Relaxed structures: BaNb2O6

In BaNb2O6, every Nb atom was replaced by V, Sb or Ta. Each began in the structure of BaNb2O6, and the atoms and the lattice relaxed within its symmetry.

BaNb2O6 (Pbam), relaxed in AM05 (VASP):
{"group": "Pbam", "cell": {"a": 6.07, "b": 10.496, "c": 3.887}, "sites": [["Ba", "2a", 0, 0, 0], ["Nb", "4h", 0.0459, 0.3498, 0.5], ["O", "4g", 0.0925, 0.3507, 0], ["O", "4h", 0.114, 0.8031, 0.5], ["O", "4h", 0.1978, 0.5385, 0.5]]}

BaNb2O6 (Pbam), relaxed in N12 (VASP):
{"group": "Pbam", "cell": {"a": 6.06, "b": 10.491, "c": 3.859}, "sites": [["Ba", "2a", 0, 0, 0], ["Nb", "4h", 0.0424, 0.3489, 0.5], ["O", "4g", 0.0925, 0.3509, 0], ["O", "4h", 0.1143, 0.8028, 0.5], ["O", "4h", 0.197, 0.5396, 0.5]]}

BaV2O6 (Pbam), unstable to distortion according to a learned potential, relaxed in HSE06 (our DFT code):
{"group": "Pbam", "cell": {"a": 6.702, "b": 10.519, "c": 3.391}, "sites": [["Ba", "2a", 0, 0, 0], ["O", "4g", 0.1138, 0.3615, 0], ["O", "4h", 0.0669, 0.7991, 0.5], ["O", "4h", 0.1868, 0.562, 0.5], ["V", "4h", 0.0141, 0.3476, 0.5]]}

BaV2O6 (Pbam), unstable to distortion according to a learned potential, relaxed in PBEsol (our DFT code):
{"group": "Pbam", "cell": {"a": 6.472, "b": 10.283, "c": 3.458}, "sites": [["Ba", "2a", 0, 0, 0], ["O", "4g", 0.116, 0.36, 0], ["O", "4h", 0.074, 0.7998, 0.5], ["O", "4h", 0.188, 0.5542, 0.5], ["V", "4h", 0.0219, 0.3502, 0.5]]}

BaV2O6 (Pbam), unstable to distortion according to a learned potential, relaxed in r2SCAN (our DFT code):
{"group": "Pbam", "cell": {"a": 6.585, "b": 10.397, "c": 3.448}, "sites": [["Ba", "2a", 0, 0, 0], ["O", "4g", 0.1149, 0.3599, 0], ["O", "4h", 0.0727, 0.7991, 0.5], ["O", "4h", 0.1863, 0.5563, 0.5], ["V", "4h", 0.0189, 0.3492, 0.5]]}

BaV2O6 (Pbam), unstable to distortion according to a learned potential, relaxed in AM05 (VASP):
{"group": "Pbam", "cell": {"a": 6.562, "b": 10.359, "c": 3.449}, "sites": [["Ba", "2a", 0, 0, 0], ["O", "4g", 0.1163, 0.3611, 0], ["O", "4h", 0.0694, 0.7994, 0.5], ["O", "4h", 0.1872, 0.5554, 0.5], ["V", "4h", 0.0211, 0.3507, 0.5]]}

BaV2O6 (Pbam), unstable to distortion according to a learned potential, relaxed in N12 (VASP):
{"group": "Pbam", "cell": {"a": 6.573, "b": 10.402, "c": 3.422}, "sites": [["Ba", "2a", 0, 0, 0], ["O", "4g", 0.116, 0.3616, 0], ["O", "4h", 0.0678, 0.7997, 0.5], ["O", "4h", 0.1876, 0.5576, 0.5], ["V", "4h", 0.0191, 0.3496, 0.5]]}

BaV2O6 (Pbam), unstable to distortion according to a learned potential, relaxed in HISS (our DFT code):
{"group": "Pbam", "cell": {"a": 6.617, "b": 10.437, "c": 3.39}, "sites": [["Ba", "2a", 0, 0, 0], ["O", "4g", 0.1145, 0.3611, 0], ["O", "4h", 0.0678, 0.798, 0.5], ["O", "4h", 0.1854, 0.5607, 0.5], ["V", "4h", 0.016, 0.348, 0.5]]}

BaSb2O6 (Pbam), relaxed in PBEsol (our DFT code):
{"group": "Pbam", "cell": {"a": 6.112, "b": 10.238, "c": 3.926}, "sites": [["Ba", "2a", 0, 0, 0], ["O", "4g", 0.1023, 0.3435, 0], ["O", "4h", 0.1067, 0.8095, 0.5], ["O", "4h", 0.2001, 0.5357, 0.5], ["Sb", "4h", 0.0668, 0.3524, 0.5]]}

BaSb2O6 (Pbam), relaxed in r2SCAN (our DFT code):
{"group": "Pbam", "cell": {"a": 6.104, "b": 10.284, "c": 3.919}, "sites": [["Ba", "2a", 0, 0, 0], ["O", "4g", 0.0917, 0.3448, 0], ["O", "4h", 0.1133, 0.8058, 0.5], ["O", "4h", 0.1987, 0.534, 0.5], ["Sb", "4h", 0.0642, 0.3528, 0.5]]}

BaSb2O6 (Pbam), relaxed in AM05 (VASP):
{"group": "Pbam", "cell": {"a": 6.113, "b": 10.292, "c": 3.931}, "sites": [["Ba", "2a", 0, 0, 0], ["O", "4g", 0.1004, 0.3449, 0], ["O", "4h", 0.1088, 0.8081, 0.5], ["O", "4h", 0.2004, 0.5348, 0.5], ["Sb", "4h", 0.066, 0.353, 0.5]]}

BaSb2O6 (Pbam), relaxed in N12 (VASP):
{"group": "Pbam", "cell": {"a": 6.062, "b": 10.254, "c": 3.891}, "sites": [["Ba", "2a", 0, 0, 0], ["O", "4g", 0.0949, 0.3457, 0], ["O", "4h", 0.1129, 0.8058, 0.5], ["O", "4h", 0.199, 0.5335, 0.5], ["Sb", "4h", 0.064, 0.3531, 0.5]]}

BaSb2O6 (Pbam), relaxed in HISS (our DFT code):
{"group": "Pbam", "cell": {"a": 6.026, "b": 10.287, "c": 3.878}, "sites": [["Ba", "2a", 0, 0, 0], ["O", "4g", 0.0853, 0.3472, 0], ["O", "4h", 0.1185, 0.8019, 0.5], ["O", "4h", 0.1981, 0.5322, 0.5], ["Sb", "4h", 0.0623, 0.3536, 0.5]]}

BaTa2O6 (Pbam), relaxed in HSE06 (our DFT code):
{"group": "Pbam", "cell": {"a": 6.075, "b": 10.509, "c": 3.908}, "sites": [["Ba", "2a", 0, 0, 0], ["O", "4g", 0.084, 0.349, 0], ["O", "4h", 0.1217, 0.8001, 0.5], ["O", "4h", 0.1968, 0.5344, 0.5], ["Ta", "4h", 0.0502, 0.3512, 0.5]]}

BaTa2O6 (Pbam), relaxed in PBEsol (our DFT code):
{"group": "Pbam", "cell": {"a": 6.049, "b": 10.426, "c": 3.909}, "sites": [["Ba", "2a", 0, 0, 0], ["O", "4g", 0.0892, 0.3486, 0], ["O", "4h", 0.1148, 0.8036, 0.5], ["O", "4h", 0.198, 0.5363, 0.5], ["Ta", "4h", 0.054, 0.3509, 0.5]]}

BaTa2O6 (Pbam), relaxed in r2SCAN (our DFT code):
{"group": "Pbam", "cell": {"a": 6.097, "b": 10.449, "c": 3.916}, "sites": [["Ba", "2a", 0, 0, 0], ["O", "4g", 0.0861, 0.3473, 0], ["O", "4h", 0.1186, 0.8026, 0.5], ["O", "4h", 0.196, 0.5359, 0.5], ["Ta", "4h", 0.0514, 0.3503, 0.5]]}

BaTa2O6 (Pbam), relaxed in AM05 (VASP):
{"group": "Pbam", "cell": {"a": 6.049, "b": 10.507, "c": 3.916}, "sites": [["Ba", "2a", 0, 0, 0], ["O", "4g", 0.0862, 0.3499, 0], ["O", "4h", 0.1182, 0.8013, 0.5], ["O", "4h", 0.1988, 0.5349, 0.5], ["Ta", "4h", 0.0527, 0.3517, 0.5]]}

BaTa2O6 (Pbam), relaxed in N12 (VASP):
{"group": "Pbam", "cell": {"a": 6.034, "b": 10.474, "c": 3.883}, "sites": [["Ba", "2a", 0, 0, 0], ["O", "4g", 0.0861, 0.3497, 0], ["O", "4h", 0.1194, 0.801, 0.5], ["O", "4h", 0.1973, 0.5358, 0.5], ["Ta", "4h", 0.0489, 0.3506, 0.5]]}

BaTa2O6 (Pbam), relaxed in HISS (our DFT code):
{"group": "Pbam", "cell": {"a": 6.066, "b": 10.437, "c": 3.895}, "sites": [["Ba", "2a", 0, 0, 0], ["O", "4g", 0.085, 0.3481, 0], ["O", "4h", 0.1209, 0.8006, 0.5], ["O", "4h", 0.1955, 0.5345, 0.5], ["Ta", "4h", 0.0524, 0.3511, 0.5]]}

BaV2O6 (Pbam), held on the lattice of BaNb2O6, relaxed in HSE06 (our DFT code):
{"group": "Pbam", "cell": {"a": 6.103, "b": 10.509, "c": 3.877}, "sites": [["Ba", "2a", 0, 0, 0], ["O", "4g", 0.0766, 0.3548, 0], ["O", "4h", 0.1146, 0.7913, 0.5], ["O", "4h", 0.1959, 0.5491, 0.5], ["V", "4h", 0.0104, 0.3476, 0.5]]}

BaV2O6 (Pbam), held on the lattice of BaNb2O6, relaxed in PBEsol (our DFT code):
{"group": "Pbam", "cell": {"a": 6.069, "b": 10.425, "c": 3.888}, "sites": [["Ba", "2a", 0, 0, 0], ["O", "4g", 0.0762, 0.3559, 0], ["O", "4h", 0.1172, 0.7921, 0.5], ["O", "4h", 0.1967, 0.5443, 0.5], ["V", "4h", 0.0154, 0.3497, 0.5]]}

BaV2O6 (Pbam), held on the lattice of BaNb2O6, relaxed in r2SCAN (our DFT code):
{"group": "Pbam", "cell": {"a": 6.129, "b": 10.47, "c": 3.897}, "sites": [["Ba", "2a", 0, 0, 0], ["O", "4g", 0.0753, 0.3539, 0], ["O", "4h", 0.1169, 0.7931, 0.5], ["O", "4h", 0.1948, 0.5465, 0.5], ["V", "4h", 0.0126, 0.3479, 0.5]]}

BaV2O6 (Pbam), held on the lattice of BaNb2O6, relaxed in AM05 (VASP):
{"group": "Pbam", "cell": {"a": 6.071, "b": 10.495, "c": 3.887}, "sites": [["Ba", "2a", 0, 0, 0], ["O", "4g", 0.076, 0.3567, 0], ["O", "4h", 0.1173, 0.7908, 0.5], ["O", "4h", 0.1973, 0.5444, 0.5], ["V", "4h", 0.0149, 0.3502, 0.5]]}

BaV2O6 (Pbam), held on the lattice of BaNb2O6, relaxed in N12 (VASP):
{"group": "Pbam", "cell": {"a": 6.06, "b": 10.492, "c": 3.859}, "sites": [["Ba", "2a", 0, 0, 0], ["O", "4g", 0.0774, 0.3554, 0], ["O", "4h", 0.1153, 0.7929, 0.5], ["O", "4h", 0.1969, 0.5474, 0.5], ["V", "4h", 0.014, 0.348, 0.5]]}

BaV2O6 (Pbam), held on the lattice of BaNb2O6, relaxed in HISS (our DFT code):
{"group": "Pbam", "cell": {"a": 6.086, "b": 10.432, "c": 3.866}, "sites": [["Ba", "2a", 0, 0, 0], ["O", "4g", 0.077, 0.3539, 0], ["O", "4h", 0.114, 0.7917, 0.5], ["O", "4h", 0.1941, 0.5499, 0.5], ["V", "4h", 0.0105, 0.3469, 0.5]]}
